Relaxed structures: Cd4Zn2Se5Te

In Cd4Zn2Se5Te, one Se atom in 15 (site 2 of 5) was replaced by P, Br or Sb. All runs used one cell of 36 atoms, in which the atoms and the lattice relaxed.

Cd4Zn2Se5Te (P3m1), relaxed in SG4 (VASP):
{"group": "P3m1", "cell": {"a": 4.226, "c": 21.075}, "sites": [["Cd", "1b", "1/3", "2/3", 0.1735], ["Cd", "1b", "1/3", "2/3", 0.8346], ["Cd", "1c", "2/3", "1/3", 0.0036], ["Cd", "1c", "2/3", "1/3", 0.3435], ["Se", "1b", "1/3", "2/3", 0.2982], ["Se", "1b", "1/3", "2/3", 0.6179], ["Se", "1b", "1/3", "2/3", 0.9581], ["Se", "1c", "2/3", "1/3", 0.1281], ["Se", "1c", "2/3", "1/3", 0.4688], ["Te", "1c", "2/3", "1/3", 0.7747], ["Zn", "1b", "1/3", "2/3", 0.5012], ["Zn", "1c", "2/3", "1/3", 0.6494]]}

Cd4Zn2Se5Te (P3m1), relaxed in r2SCAN+rVV10 (our DFT code):
{"group": "P3m1", "cell": {"a": 4.236, "c": 21.104}, "sites": [["Cd", "1b", "1/3", "2/3", 0.1732], ["Cd", "1b", "1/3", "2/3", 0.8343], ["Cd", "1c", "2/3", "1/3", 0.0033], ["Cd", "1c", "2/3", "1/3", 0.3433], ["Se", "1b", "1/3", "2/3", 0.2979], ["Se", "1b", "1/3", "2/3", 0.6179], ["Se", "1b", "1/3", "2/3", 0.9582], ["Se", "1c", "2/3", "1/3", 0.128], ["Se", "1c", "2/3", "1/3", 0.4685], ["Te", "1c", "2/3", "1/3", 0.7752], ["Zn", "1b", "1/3", "2/3", 0.5016], ["Zn", "1c", "2/3", "1/3", 0.6506]]}

Cd4Zn2Se5Te (P3m1), relaxed in CAM-B3LYP (our DFT code):
{"group": "P3m1", "cell": {"a": 4.283, "c": 21.225}, "sites": [["Cd", "1b", "1/3", "2/3", 0.1723], ["Cd", "1b", "1/3", "2/3", 0.8342], ["Cd", "1c", "2/3", "1/3", 0.0029], ["Cd", "1c", "2/3", "1/3", 0.3418], ["Se", "1b", "1/3", "2/3", 0.2973], ["Se", "1b", "1/3", "2/3", 0.6182], ["Se", "1b", "1/3", "2/3", 0.9587], ["Se", "1c", "2/3", "1/3", 0.128], ["Se", "1c", "2/3", "1/3", 0.4672], ["Te", "1c", "2/3", "1/3", 0.7773], ["Zn", "1b", "1/3", "2/3", 0.5016], ["Zn", "1c", "2/3", "1/3", 0.6521]]}

P substituting for Se (site 2 of 5) in Cd4Zn2Se5Te (P3m1), 1 in 15, relaxed in r2SCAN (our DFT code):
{"group": "P31m", "cell": {"a": 7.322, "c": 21.293}, "sites": [["Cd", "1a", 0, 0, 0.6586], ["Cd", "1a", 0, 0, 0.9877], ["Cd", "2b", "1/3", "2/3", 0.6579], ["Cd", "2b", "1/3", "2/3", 0.9941], ["Cd", "3c", 0, 0.6664, 0.1627], ["Cd", "3c", 0, 0.684, 0.829], ["P", "1a", 0, 0, 0.8716], ["Se", "1a", 0, 0, 0.5325], ["Se", "2b", "1/3", "2/3", 0.5321], ["Se", "2b", "1/3", "2/3", 0.8705], ["Se", "3c", 0, 0.6657, 0.7032], ["Se", "3c", 0, 0.6668, 0.383], ["Se", "3c", 0, 0.6691, 0.0413], ["Te", "1a", 0, 0, 0.2253], ["Te", "2b", "1/3", "2/3", 0.2254], ["Zn", "1a", 0, 0, 0.3507], ["Zn", "2b", "1/3", "2/3", 0.3509], ["Zn", "3c", 0, 0.667, 0.4997]]}

P substituting for Se (site 2 of 5) in Cd4Zn2Se5Te (P3m1), 1 in 15, relaxed in PBEsol (our DFT code):
{"group": "P31m", "cell": {"a": 7.263, "c": 21.112}, "sites": [["Cd", "1a", 0, 0, 0.6587], ["Cd", "1a", 0, 0, 0.9878], ["Cd", "2b", "1/3", "2/3", 0.658], ["Cd", "2b", "1/3", "2/3", 0.9941], ["Cd", "3c", 0, 0.6663, 0.1626], ["Cd", "3c", 0, 0.6836, 0.8291], ["P", "1a", 0, 0, 0.8715], ["Se", "1a", 0, 0, 0.5327], ["Se", "2b", "1/3", "2/3", 0.5323], ["Se", "2b", "1/3", "2/3", 0.8705], ["Se", "3c", 0, 0.6657, 0.7034], ["Se", "3c", 0, 0.6668, 0.3828], ["Se", "3c", 0, 0.6694, 0.041], ["Te", "1a", 0, 0, 0.225], ["Te", "2b", "1/3", "2/3", 0.2252], ["Zn", "1a", 0, 0, 0.3505], ["Zn", "2b", "1/3", "2/3", 0.3508], ["Zn", "3c", 0, 0.667, 0.5]]}

P substituting for Se (site 2 of 5) in Cd4Zn2Se5Te (P3m1), 1 in 15, relaxed in r2SCAN+rVV10 (our DFT code):
{"group": "P31m", "cell": {"a": 7.276, "c": 21.215}, "sites": [["Cd", "1a", 0, 0, 0.0123], ["Cd", "1a", 0, 0, 0.3416], ["Cd", "2b", "1/3", "2/3", 0.0062], ["Cd", "2b", "1/3", "2/3", 0.3425], ["Cd", "3c", 0, 0.3162, 0.1713], ["Cd", "3c", 0, 0.3337, 0.8374], ["P", "1a", 0, 0, 0.1284], ["Se", "1a", 0, 0, 0.4674], ["Se", "2b", "1/3", "2/3", 0.1296], ["Se", "2b", "1/3", "2/3", 0.4679], ["Se", "3c", 0, 0.3308, 0.9586], ["Se", "3c", 0, 0.3332, 0.6169], ["Se", "3c", 0, 0.3345, 0.2968], ["Te", "1a", 0, 0, 0.7744], ["Te", "2b", "1/3", "2/3", 0.7742], ["Zn", "1a", 0, 0, 0.6492], ["Zn", "2b", "1/3", "2/3", 0.6489], ["Zn", "3c", 0, 0.3329, 0.5002]]}

P substituting for Se (site 2 of 5) in Cd4Zn2Se5Te (P3m1), 1 in 15, relaxed in HSE06 (our DFT code):
{"group": "P31m", "cell": {"a": 7.355, "c": 21.306}, "sites": [["Cd", "1a", 0, 0, 0.0118], ["Cd", "1a", 0, 0, 0.3409], ["Cd", "2b", "1/3", "2/3", 0.0057], ["Cd", "2b", "1/3", "2/3", 0.3412], ["Cd", "3c", 0, 0.3164, 0.1708], ["Cd", "3c", 0, 0.3334, 0.8375], ["P", "1a", 0, 0, 0.1283], ["Se", "1a", 0, 0, 0.467], ["Se", "2b", "1/3", "2/3", 0.1293], ["Se", "2b", "1/3", "2/3", 0.4672], ["Se", "3c", 0, 0.3312, 0.9591], ["Se", "3c", 0, 0.3333, 0.6174], ["Se", "3c", 0, 0.334, 0.2968], ["Te", "1a", 0, 0, 0.7757], ["Te", "2b", "1/3", "2/3", 0.7757], ["Zn", "1a", 0, 0, 0.6496], ["Zn", "2b", "1/3", "2/3", 0.6495], ["Zn", "3c", 0, 0.3332, 0.5]]}

Br substituting for Se (site 2 of 5) in Cd4Zn2Se5Te (P3m1), 1 in 15, relaxed in r2SCAN (our DFT code):
{"group": "P31m", "cell": {"a": 7.426, "c": 21.31}, "sites": [["Br", "1a", 0, 0, 0.1263], ["Cd", "1a", 0, 0, 0.3468], ["Cd", "1a", 0, 0, 0.9887], ["Cd", "2b", "1/3", "2/3", 0.0009], ["Cd", "2b", "1/3", "2/3", 0.347], ["Cd", "3c", 0, 0.3349, 0.8311], ["Cd", "3c", 0, 0.3574, 0.1783], ["Se", "1a", 0, 0, 0.4702], ["Se", "2b", "1/3", "2/3", 0.1265], ["Se", "2b", "1/3", "2/3", 0.4705], ["Se", "3c", 0, 0.3327, 0.3003], ["Se", "3c", 0, 0.333, 0.6188], ["Se", "3c", 0, 0.3378, 0.9564], ["Te", "1a", 0, 0, 0.7754], ["Te", "2b", "1/3", "2/3", 0.7742], ["Zn", "1a", 0, 0, 0.6495], ["Zn", "2b", "1/3", "2/3", 0.6487], ["Zn", "3c", 0, 0.3332, 0.5027]]}

Br substituting for Se (site 2 of 5) in Cd4Zn2Se5Te (P3m1), 1 in 15, relaxed in PBEsol (our DFT code):
{"group": "P31m", "cell": {"a": 7.384, "c": 21.033}, "sites": [["Br", "1a", 0, 0, 0.1275], ["Cd", "1a", 0, 0, 0.3461], ["Cd", "1a", 0, 0, 0.9874], ["Cd", "2b", "1/3", "2/3", 0.0003], ["Cd", "2b", "1/3", "2/3", 0.3464], ["Cd", "3c", 0, 0.3351, 0.8315], ["Cd", "3c", 0, 0.3563, 0.1778], ["Se", "1a", 0, 0, 0.4701], ["Se", "2b", "1/3", "2/3", 0.1268], ["Se", "2b", "1/3", "2/3", 0.4705], ["Se", "3c", 0, 0.3328, 0.3003], ["Se", "3c", 0, 0.3329, 0.6191], ["Se", "3c", 0, 0.3385, 0.9574], ["Te", "1a", 0, 0, 0.7762], ["Te", "2b", "1/3", "2/3", 0.7747], ["Zn", "1a", 0, 0, 0.6493], ["Zn", "2b", "1/3", "2/3", 0.6483], ["Zn", "3c", 0, 0.3331, 0.5021]]}

Br substituting for Se (site 2 of 5) in Cd4Zn2Se5Te (P3m1), 1 in 15, relaxed in SG4 (VASP):
{"group": "P31m", "cell": {"a": 7.39, "c": 21.053}, "sites": [["Br", "1a", 0, 0, 0.1274], ["Cd", "1a", 0, 0, 0.3468], ["Cd", "1a", 0, 0, 0.9859], ["Cd", "2b", "1/3", "2/3", 0.0004], ["Cd", "2b", "1/3", "2/3", 0.347], ["Cd", "3c", 0, 0.3355, 0.831], ["Cd", "3c", 0, 0.3558, 0.1782], ["Se", "1a", 0, 0, 0.4709], ["Se", "2b", "1/3", "2/3", 0.127], ["Se", "2b", "1/3", "2/3", 0.4712], ["Se", "3c", 0, 0.3327, 0.3008], ["Se", "3c", 0, 0.3328, 0.6192], ["Se", "3c", 0, 0.3393, 0.957], ["Te", "1a", 0, 0, 0.7757], ["Te", "2b", "1/3", "2/3", 0.7739], ["Zn", "1a", 0, 0, 0.6489], ["Zn", "2b", "1/3", "2/3", 0.6476], ["Zn", "3c", 0, 0.3331, 0.5023]]}

Br substituting for Se (site 2 of 5) in Cd4Zn2Se5Te (P3m1), 1 in 15, relaxed in r2SCAN+rVV10 (our DFT code):
{"group": "P31m", "cell": {"a": 7.378, "c": 21.227}, "sites": [["Br", "1a", 0, 0, 0.1259], ["Cd", "1a", 0, 0, 0.3472], ["Cd", "1a", 0, 0, 0.9893], ["Cd", "2b", "1/3", "2/3", 0.0009], ["Cd", "2b", "1/3", "2/3", 0.3471], ["Cd", "3c", 0, 0.3349, 0.8313], ["Cd", "3c", 0, 0.3564, 0.1783], ["Se", "1a", 0, 0, 0.4705], ["Se", "2b", "1/3", "2/3", 0.1262], ["Se", "2b", "1/3", "2/3", 0.4706], ["Se", "3c", 0, 0.3325, 0.3003], ["Se", "3c", 0, 0.333, 0.6189], ["Se", "3c", 0, 0.3379, 0.9562], ["Te", "1a", 0, 0, 0.775], ["Te", "2b", "1/3", "2/3", 0.7738], ["Zn", "1a", 0, 0, 0.6494], ["Zn", "2b", "1/3", "2/3", 0.6486], ["Zn", "3c", 0, 0.3333, 0.5028]]}

Br substituting for Se (site 2 of 5) in Cd4Zn2Se5Te (P3m1), 1 in 15, relaxed in HSE06 (our DFT code):
{"group": "P31m", "cell": {"a": 7.445, "c": 21.422}, "sites": [["Br", "1a", 0, 0, 0.1264], ["Cd", "1a", 0, 0, 0.345], ["Cd", "1a", 0, 0, 0.9884], ["Cd", "2b", "1/3", "2/3", 0.0007], ["Cd", "2b", "1/3", "2/3", 0.3457], ["Cd", "3c", 0, 0.3349, 0.8317], ["Cd", "3c", 0, 0.3585, 0.1781], ["Se", "1a", 0, 0, 0.469], ["Se", "2b", "1/3", "2/3", 0.1263], ["Se", "2b", "1/3", "2/3", 0.4696], ["Se", "3c", 0, 0.3329, 0.6186], ["Se", "3c", 0, 0.3332, 0.3002], ["Se", "3c", 0, 0.3378, 0.9561], ["Te", "1a", 0, 0, 0.7762], ["Te", "2b", "1/3", "2/3", 0.775], ["Zn", "1a", 0, 0, 0.6513], ["Zn", "2b", "1/3", "2/3", 0.6504], ["Zn", "3c", 0, 0.333, 0.5031]]}

Sb substituting for Se (site 2 of 5) in Cd4Zn2Se5Te (P3m1), 1 in 15, spin-polarized, relaxed in r2SCAN (our DFT code):
{"group": "P31m", "cell": {"a": 7.369, "c": 21.431}, "sites": [["Cd", "1a", 0, 0, 0.0004], ["Cd", "1a", 0, 0, 0.6586], ["Cd", "2b", "1/3", "2/3", 0.6534], ["Cd", "2b", "1/3", "2/3", 0.9963], ["Cd", "3c", 0, 0.6595, 0.8236], ["Cd", "3c", 0, 0.6631, 0.1662], ["Sb", "1a", 0, 0, 0.8735], ["Se", "1a", 0, 0, 0.5327], ["Se", "2b", "1/3", "2/3", 0.5294], ["Se", "2b", "1/3", "2/3", 0.8723], ["Se", "3c", 0, 0.6621, 0.6993], ["Se", "3c", 0, 0.6623, 0.0449], ["Se", "3c", 0, 0.668, 0.3826], ["Te", "1a", 0, 0, 0.2249], ["Te", "2b", "1/3", "2/3", 0.2275], ["Zn", "1a", 0, 0, 0.3493], ["Zn", "2b", "1/3", "2/3", 0.3516], ["Zn", "3c", 0, 0.6691, 0.4982]]}

Sb substituting for Se (site 2 of 5) in Cd4Zn2Se5Te (P3m1), 1 in 15, spin-polarized, relaxed in PBEsol (our DFT code):
{"group": "P31m", "cell": {"a": 7.306, "c": 21.251}, "sites": [["Cd", "1a", 0, 0, 0.3408], ["Cd", "1a", 0, 0, 0.9999], ["Cd", "2b", "1/3", "2/3", 0.004], ["Cd", "2b", "1/3", "2/3", 0.3465], ["Cd", "3c", 0, 0.3373, 0.8342], ["Cd", "3c", 0, 0.341, 0.1762], ["Sb", "1a", 0, 0, 0.1268], ["Se", "1a", 0, 0, 0.4669], ["Se", "2b", "1/3", "2/3", 0.1277], ["Se", "2b", "1/3", "2/3", 0.4706], ["Se", "3c", 0, 0.3318, 0.6175], ["Se", "3c", 0, 0.3374, 0.9554], ["Se", "3c", 0, 0.3382, 0.3005], ["Te", "1a", 0, 0, 0.7755], ["Te", "2b", "1/3", "2/3", 0.7726], ["Zn", "1a", 0, 0, 0.6509], ["Zn", "2b", "1/3", "2/3", 0.6482], ["Zn", "3c", 0, 0.3306, 0.5013]]}

Sb substituting for Se (site 2 of 5) in Cd4Zn2Se5Te (P3m1), 1 in 15, spin-polarized, relaxed in r2SCAN+rVV10 (our DFT code):
{"group": "P31m", "cell": {"a": 7.32, "c": 21.357}, "sites": [["Cd", "1a", 0, 0, 0.0005], ["Cd", "1a", 0, 0, 0.6587], ["Cd", "2b", "1/3", "2/3", 0.653], ["Cd", "2b", "1/3", "2/3", 0.9957], ["Cd", "3c", 0, 0.6596, 0.8233], ["Cd", "3c", 0, 0.6626, 0.1659], ["Sb", "1a", 0, 0, 0.8737], ["Se", "1a", 0, 0, 0.5329], ["Se", "2b", "1/3", "2/3", 0.5292], ["Se", "2b", "1/3", "2/3", 0.8722], ["Se", "3c", 0, 0.6617, 0.6994], ["Se", "3c", 0, 0.662, 0.045], ["Se", "3c", 0, 0.6682, 0.3828], ["Te", "1a", 0, 0, 0.2251], ["Te", "2b", "1/3", "2/3", 0.228], ["Zn", "1a", 0, 0, 0.3493], ["Zn", "2b", "1/3", "2/3", 0.352], ["Zn", "3c", 0, 0.6694, 0.4984]]}

Sb substituting for Se (site 2 of 5) in Cd4Zn2Se5Te (P3m1), 1 in 15, spin-polarized, relaxed in CAM-B3LYP (our DFT code):
{"group": "P31m", "cell": {"a": 7.401, "c": 21.483}, "sites": [["Cd", "1a", 0, 0, 0.6599], ["Cd", "1a", 0, 0, 0.9985], ["Cd", "2b", "1/3", "2/3", 0.6554], ["Cd", "2b", "1/3", "2/3", 0.9959], ["Cd", "3c", 0, 0.6601, 0.8249], ["Cd", "3c", 0, 0.6637, 0.1649], ["Sb", "1a", 0, 0, 0.8725], ["Se", "1a", 0, 0, 0.5333], ["Se", "2b", "1/3", "2/3", 0.5307], ["Se", "2b", "1/3", "2/3", 0.8724], ["Se", "3c", 0, 0.6625, 0.6998], ["Se", "3c", 0, 0.6629, 0.0443], ["Se", "3c", 0, 0.6676, 0.3824], ["Te", "1a", 0, 0, 0.2237], ["Te", "2b", "1/3", "2/3", 0.2257], ["Zn", "1a", 0, 0, 0.3493], ["Zn", "2b", "1/3", "2/3", 0.351], ["Zn", "3c", 0, 0.6687, 0.499]]}
